Relaxed structures: CoCuAl2

Films of CoCuAl2 with (100) faces were cut to different thicknesses. Each has the bulk's composition, and bare surfaces. Indices refer to the conventional cell of the ordered crystal (Pmn21). The in-plane lattice was held at the bulk's, and all atoms relaxed.

The (100) surface of CoCuAl2 (Pmn21), 6.2 Å film, relaxed in PBEsol (VASP):
12
Lattice="4.7235 0 0 0 5.0168 0 0 0 17.1291" pbc="T T F"
Al 4.065 0.539 6.371
Al 1.704 1.987 6.385
Cu 1.658 4.43 6.5
Co 4.066 3.078 6.643
Co 0.631 0.68 8.565
Cu 3.021 1.822 8.565
Al 0.654 3.142 8.565
Al 3.054 4.387 8.565
Co 4.066 3.078 10.486
Cu 1.658 4.43 10.629
Al 1.704 1.987 10.744
Al 4.065 0.539 10.758

The (100) surface of CoCuAl2 (Pmn21), 8.3 Å film, relaxed in PBEsol (VASP):
16
Lattice="4.7235 0 0 0 5.0168 0 0 0 19.1937" pbc="T T F"
Al 4.063 0.558 6.198
Cu 1.684 4.463 6.223
Al 1.771 2.059 6.478
Co 4.138 3.083 6.704
Co 0.649 0.582 8.247
Al 2.93 4.408 8.351
Cu 3.015 1.863 8.677
Al 0.505 3.051 8.775
Al 4.218 0.543 10.418
Cu 1.708 4.371 10.517
Al 1.793 1.899 10.843
Co 4.074 3.091 10.947
Co 0.585 0.575 12.489
Al 2.952 4.567 12.716
Cu 3.039 1.955 12.97
Al 0.66 3.066 12.996
